Bi4S3Se3 (Pm)

The starting structure is that of Sb2S3 (Pnma), with half of the S replaced by Se and Sb replaced by Bi in one ordered arrangement.

Our DFT code relaxed the cell in rVV10, with our DFT code's soft PAW datasets, plane waves to 420 eV, Gaussian smearing of 0.02 eV. That geometry also served for the hybrid PBE0@PBE (GPAW) and r2SCAN+rVV10 (our DFT code).

Computing times, on virtual CPUs of a shared Intel Xeon (Granite Rapids) server
Method | k-points | One run
rVV10 (our DFT code) | 2×5×2 | 2 min on 4 CPUs
r2SCAN+rVV10 (our DFT code) | 2×5×2 | 3.2 min on 2 CPUs
PBE0@PBE (GPAW) | 1×3×1 | not given
One run is the wall time to compute the 20-atom cell from scratch, at fixed geometry with those k-points, plus any analysis of its bands, orbitals and charges, which differs between methods.

The PBE0@PBE k-mesh misses a band edge, which was reached by a step of 0.09 eV along the rVV10 bands. Spin-orbit coupling is left out of the properties listed below, though the crystal holds Bi. The formation energy's elemental references include the S8 molecule. In rVV10, the conduction edge lies off the points of symmetry and was only roughly located, which at times puts the electron mass 10% or more off. The geometry comes from the rVV10 functional, which tends to make lattice constants too large, by up to about 3%.

Method | Band gap (eV) | Formation energy (eV/atom) | Volume per atom (Å³) | Harmonic-mean electron mass (m_e)
rVV10 | 1.05 | −0.425 | 27.78 | 0.569
PBE0@PBE | 2.27 | n/a | n/a | n/a
r2SCAN+rVV10 | 1.34 | n/a | n/a | 0.564

In rVV10 the gap is nearly direct; the valence edge is mainly Se p and S p.

The crystal is monoclinic (Pm). Its primitive cell in extended XYZ format, in Å:
20
Lattice="-11.4769 0 -0.0127 0 -4.1338 0 0.013 0 11.7117" pbc="T T T"
S -0.564 -2.067 1.438
S -5.186 -2.067 7.228
S -6.425 0 4.396
S -7.202 0 0.566
S -9.213 -2.067 3.309
S -7.929 -2.067 9.241
Se -10.76 0 10.223
Se -4.159 -2.067 11.063
Se -1.564 -2.067 5.152
Se -9.933 0 6.508
Se -2.375 0 8.469
Se -3.484 0 2.636
Bi -6.155 0 9.83
Bi -5.358 -2.067 1.872
Bi -0.503 -2.067 7.724
Bi -10.992 0 3.926
Bi -9.362 -2.067 11.617
Bi -1.85 0 0.179
Bi -3.912 0 5.942
Bi -7.714 -2.067 5.669